Relaxed structures: SbAs3Se6

A uniaxial stress strained SbAs3Se6 along [100]. Positive strain is tensile. Indices refer to the conventional cell of the ordered crystal (P21/m). The atoms and the rest of the lattice relaxed, so that the only stress is the imposed one.

SbAs3Se6 (P21/m), relaxed in rev-vdW-DF2 (VASP):
{"group": "P2_1/m", "cell": {"a": 11.614, "b": 3.846, "c": 11.921, "beta": 108.24}, "sites": [["As", "2e", 0.0768, 0.25, 0.8421], ["As", "2e", 0.36, 0.75, 0.9451], ["As", "2e", 0.4094, 0.25, 0.365], ["Sb", "2e", 0.1743, 0.75, 0.4886], ["Se", "2e", 0.0164, 0.25, 0.3706], ["Se", "2e", 0.1377, 0.75, 0.9904], ["Se", "2e", 0.2478, 0.75, 0.2922], ["Se", "2e", 0.2573, 0.25, 0.7764], ["Se", "2e", 0.397, 0.25, 0.568], ["Se", "2e", 0.438, 0.25, 0.1081]]}

SbAs3Se6 (P21/m), -1.6% uniaxial strain along [100], relaxed in HSE06+D3 (VASP):
{"group": "P2_1/m", "cell": {"a": 11.395, "b": 3.791, "c": 12.178, "beta": 106.06}, "sites": [["As", "2e", 0.0863, 0.25, 0.8493], ["As", "2e", 0.3649, 0.75, 0.9453], ["As", "2e", 0.4153, 0.25, 0.3679], ["Sb", "2e", 0.1663, 0.75, 0.473], ["Se", "2e", 0.0142, 0.25, 0.3662], ["Se", "2e", 0.1362, 0.75, 0.988], ["Se", "2e", 0.258, 0.75, 0.2942], ["Se", "2e", 0.2677, 0.25, 0.7866], ["Se", "2e", 0.3903, 0.25, 0.5561], ["Se", "2e", 0.4329, 0.25, 0.1007]]}

SbAs3Se6 (P21/m), -1.6% uniaxial strain along [100], relaxed in rev-vdW-DF2 (VASP):
{"group": "P2_1/m", "cell": {"a": 11.427, "b": 3.852, "c": 11.986, "beta": 107.13}, "sites": [["As", "2e", 0.0756, 0.25, 0.8433], ["As", "2e", 0.3598, 0.75, 0.9447], ["As", "2e", 0.4129, 0.25, 0.364], ["Sb", "2e", 0.1722, 0.75, 0.4839], ["Se", "2e", 0.0139, 0.25, 0.3677], ["Se", "2e", 0.1346, 0.75, 0.9896], ["Se", "2e", 0.2513, 0.75, 0.2898], ["Se", "2e", 0.2603, 0.25, 0.7785], ["Se", "2e", 0.3927, 0.25, 0.5639], ["Se", "2e", 0.4329, 0.25, 0.1062]]}

SbAs3Se6 (P21/m), -1.6% uniaxial strain along [100], relaxed in r2SCAN+D3(BJ) (VASP):
{"group": "P2_1/m", "cell": {"a": 11.425, "b": 3.814, "c": 12.146, "beta": 106.24}, "sites": [["As", "2e", 0.0842, 0.25, 0.8489], ["As", "2e", 0.3638, 0.75, 0.9459], ["As", "2e", 0.4148, 0.25, 0.3682], ["Sb", "2e", 0.1673, 0.75, 0.4755], ["Se", "2e", 0.0145, 0.25, 0.3667], ["Se", "2e", 0.1361, 0.75, 0.9892], ["Se", "2e", 0.2563, 0.75, 0.293], ["Se", "2e", 0.2652, 0.25, 0.7849], ["Se", "2e", 0.3909, 0.25, 0.5585], ["Se", "2e", 0.4334, 0.25, 0.1029]]}

SbAs3Se6 (P21/m), -0.8% uniaxial strain along [100], relaxed in HSE06+D3 (VASP):
{"group": "P2_1/m", "cell": {"a": 11.487, "b": 3.789, "c": 12.146, "beta": 106.73}, "sites": [["As", "2e", 0.0868, 0.25, 0.8488], ["As", "2e", 0.3649, 0.75, 0.9455], ["As", "2e", 0.4133, 0.25, 0.3683], ["Sb", "2e", 0.1674, 0.75, 0.4754], ["Se", "2e", 0.0154, 0.25, 0.3677], ["Se", "2e", 0.1376, 0.75, 0.9885], ["Se", "2e", 0.2557, 0.75, 0.2953], ["Se", "2e", 0.266, 0.25, 0.7857], ["Se", "2e", 0.3927, 0.25, 0.5582], ["Se", "2e", 0.4357, 0.25, 0.1018]]}

SbAs3Se6 (P21/m), -0.8% uniaxial strain along [100], relaxed in rev-vdW-DF2 (VASP):
{"group": "P2_1/m", "cell": {"a": 11.52, "b": 3.85, "c": 11.948, "beta": 107.7}, "sites": [["As", "2e", 0.076, 0.25, 0.8426], ["As", "2e", 0.3598, 0.75, 0.9449], ["As", "2e", 0.4111, 0.25, 0.3645], ["Sb", "2e", 0.1734, 0.75, 0.4866], ["Se", "2e", 0.0154, 0.25, 0.3693], ["Se", "2e", 0.1361, 0.75, 0.99], ["Se", "2e", 0.2495, 0.75, 0.2911], ["Se", "2e", 0.2586, 0.25, 0.7773], ["Se", "2e", 0.3949, 0.25, 0.5661], ["Se", "2e", 0.4354, 0.25, 0.1072]]}

SbAs3Se6 (P21/m), -0.8% uniaxial strain along [100], relaxed in r2SCAN+D3(BJ) (VASP):
{"group": "P2_1/m", "cell": {"a": 11.517, "b": 3.811, "c": 12.115, "beta": 106.81}, "sites": [["As", "2e", 0.0847, 0.25, 0.8491], ["As", "2e", 0.364, 0.75, 0.9462], ["As", "2e", 0.4132, 0.25, 0.3688], ["Sb", "2e", 0.1682, 0.75, 0.4773], ["Se", "2e", 0.0156, 0.25, 0.3679], ["Se", "2e", 0.1376, 0.75, 0.9902], ["Se", "2e", 0.2546, 0.75, 0.294], ["Se", "2e", 0.2635, 0.25, 0.7844], ["Se", "2e", 0.3931, 0.25, 0.5606], ["Se", "2e", 0.4364, 0.25, 0.1041]]}

SbAs3Se6 (P21/m), +0.8% uniaxial strain along [100], relaxed in HSE06+D3 (VASP):
{"group": "P2_1/m", "cell": {"a": 11.671, "b": 3.785, "c": 12.106, "beta": 108.03}, "sites": [["As", "2e", 0.088, 0.25, 0.8483], ["As", "2e", 0.3655, 0.75, 0.9458], ["As", "2e", 0.4098, 0.25, 0.3691], ["Sb", "2e", 0.1691, 0.75, 0.4787], ["Se", "2e", 0.0172, 0.25, 0.3702], ["Se", "2e", 0.1407, 0.75, 0.9895], ["Se", "2e", 0.2516, 0.75, 0.2972], ["Se", "2e", 0.2631, 0.25, 0.7844], ["Se", "2e", 0.3977, 0.25, 0.5618], ["Se", "2e", 0.4415, 0.25, 0.104]]}

SbAs3Se6 (P21/m), +0.8% uniaxial strain along [100], relaxed in rev-vdW-DF2 (VASP):
{"group": "P2_1/m", "cell": {"a": 11.706, "b": 3.843, "c": 11.903, "beta": 108.82}, "sites": [["As", "2e", 0.0777, 0.25, 0.8414], ["As", "2e", 0.3603, 0.75, 0.9454], ["As", "2e", 0.4076, 0.25, 0.3654], ["Sb", "2e", 0.1752, 0.75, 0.4906], ["Se", "2e", 0.0174, 0.25, 0.372], ["Se", "2e", 0.1393, 0.75, 0.9906], ["Se", "2e", 0.246, 0.75, 0.2933], ["Se", "2e", 0.2563, 0.25, 0.7755], ["Se", "2e", 0.399, 0.25, 0.5697], ["Se", "2e", 0.4404, 0.25, 0.109]]}

SbAs3Se6 (P21/m), +0.8% uniaxial strain along [100], relaxed in r2SCAN+D3(BJ) (VASP):
{"group": "P2_1/m", "cell": {"a": 11.702, "b": 3.805, "c": 12.07, "beta": 107.96}, "sites": [["As", "2e", 0.086, 0.25, 0.849], ["As", "2e", 0.3645, 0.75, 0.9467], ["As", "2e", 0.4102, 0.25, 0.3697], ["Sb", "2e", 0.1696, 0.75, 0.4802], ["Se", "2e", 0.0174, 0.25, 0.37], ["Se", "2e", 0.1405, 0.75, 0.9916], ["Se", "2e", 0.2512, 0.75, 0.2961], ["Se", "2e", 0.2608, 0.25, 0.7835], ["Se", "2e", 0.3977, 0.25, 0.5643], ["Se", "2e", 0.442, 0.25, 0.1064]]}

SbAs3Se6 (P21/m), +1.6% uniaxial strain along [100], relaxed in HSE06+D3 (VASP):
{"group": "P2_1/m", "cell": {"a": 11.764, "b": 3.783, "c": 12.092, "beta": 108.7}, "sites": [["As", "2e", 0.0887, 0.25, 0.848], ["As", "2e", 0.3658, 0.75, 0.946], ["As", "2e", 0.408, 0.25, 0.3693], ["Sb", "2e", 0.1699, 0.75, 0.4802], ["Se", "2e", 0.0179, 0.25, 0.3713], ["Se", "2e", 0.1422, 0.75, 0.9899], ["Se", "2e", 0.2496, 0.75, 0.2982], ["Se", "2e", 0.2619, 0.25, 0.784], ["Se", "2e", 0.4001, 0.25, 0.5635], ["Se", "2e", 0.4443, 0.25, 0.1051]]}

SbAs3Se6 (P21/m), +1.6% uniaxial strain along [100], relaxed in rev-vdW-DF2 (VASP):
{"group": "P2_1/m", "cell": {"a": 11.799, "b": 3.841, "c": 11.89, "beta": 109.39}, "sites": [["As", "2e", 0.0788, 0.25, 0.8409], ["As", "2e", 0.3608, 0.75, 0.9457], ["As", "2e", 0.4059, 0.25, 0.3657], ["Sb", "2e", 0.1759, 0.75, 0.4922], ["Se", "2e", 0.0181, 0.25, 0.3733], ["Se", "2e", 0.141, 0.75, 0.9909], ["Se", "2e", 0.2443, 0.75, 0.2942], ["Se", "2e", 0.2555, 0.25, 0.7748], ["Se", "2e", 0.4011, 0.25, 0.5711], ["Se", "2e", 0.4428, 0.25, 0.1099]]}

SbAs3Se6 (P21/m), +1.6% uniaxial strain along [100], relaxed in r2SCAN+D3(BJ) (VASP):
{"group": "P2_1/m", "cell": {"a": 11.795, "b": 3.803, "c": 12.057, "beta": 108.55}, "sites": [["As", "2e", 0.0869, 0.25, 0.8489], ["As", "2e", 0.3649, 0.75, 0.947], ["As", "2e", 0.4087, 0.25, 0.37], ["Sb", "2e", 0.1703, 0.75, 0.4815], ["Se", "2e", 0.0181, 0.25, 0.3711], ["Se", "2e", 0.142, 0.75, 0.9921], ["Se", "2e", 0.2495, 0.75, 0.297], ["Se", "2e", 0.2598, 0.25, 0.7832], ["Se", "2e", 0.4, 0.25, 0.5659], ["Se", "2e", 0.4448, 0.25, 0.1075]]}

SbAs3Se6 (P21/m), +1.6% uniaxial strain along [100], other dimensions held, relaxed in HSE06+D3 (VASP):
{"group": "P2_1/m", "cell": {"a": 11.765, "b": 3.788, "c": 12.14, "beta": 107.62}, "sites": [["As", "2e", 0.0911, 0.25, 0.85], ["As", "2e", 0.3666, 0.75, 0.9463], ["As", "2e", 0.4115, 0.25, 0.3701], ["Sb", "2e", 0.1686, 0.75, 0.4764], ["Se", "2e", 0.0187, 0.25, 0.3697], ["Se", "2e", 0.1419, 0.75, 0.9903], ["Se", "2e", 0.2545, 0.75, 0.2982], ["Se", "2e", 0.2651, 0.25, 0.7862], ["Se", "2e", 0.3981, 0.25, 0.5617], ["Se", "2e", 0.4424, 0.25, 0.104]]}

SbAs3Se6 (P21/m), +1.6% uniaxial strain along [100], other dimensions held, relaxed in rev-vdW-DF2 (VASP):
{"group": "P2_1/m", "cell": {"a": 11.799, "b": 3.847, "c": 11.941, "beta": 108.52}, "sites": [["As", "2e", 0.0804, 0.25, 0.8429], ["As", "2e", 0.3613, 0.75, 0.9455], ["As", "2e", 0.4087, 0.25, 0.3664], ["Sb", "2e", 0.1743, 0.75, 0.4882], ["Se", "2e", 0.0182, 0.25, 0.3717], ["Se", "2e", 0.1407, 0.75, 0.9912], ["Se", "2e", 0.2481, 0.75, 0.294], ["Se", "2e", 0.2572, 0.25, 0.7764], ["Se", "2e", 0.3991, 0.25, 0.5692], ["Se", "2e", 0.4408, 0.25, 0.1084]]}

SbAs3Se6 (P21/m), +1.6% uniaxial strain along [100], other dimensions held, relaxed in r2SCAN+D3(BJ) (VASP):
{"group": "P2_1/m", "cell": {"a": 11.796, "b": 3.808, "c": 12.107, "beta": 107.65}, "sites": [["As", "2e", 0.0887, 0.25, 0.8508], ["As", "2e", 0.3655, 0.75, 0.9472], ["As", "2e", 0.4115, 0.25, 0.3707], ["Sb", "2e", 0.169, 0.75, 0.4781], ["Se", "2e", 0.0185, 0.25, 0.3697], ["Se", "2e", 0.1418, 0.75, 0.9926], ["Se", "2e", 0.2534, 0.75, 0.2969], ["Se", "2e", 0.2621, 0.25, 0.785], ["Se", "2e", 0.3983, 0.25, 0.5642], ["Se", "2e", 0.443, 0.25, 0.1063]]}
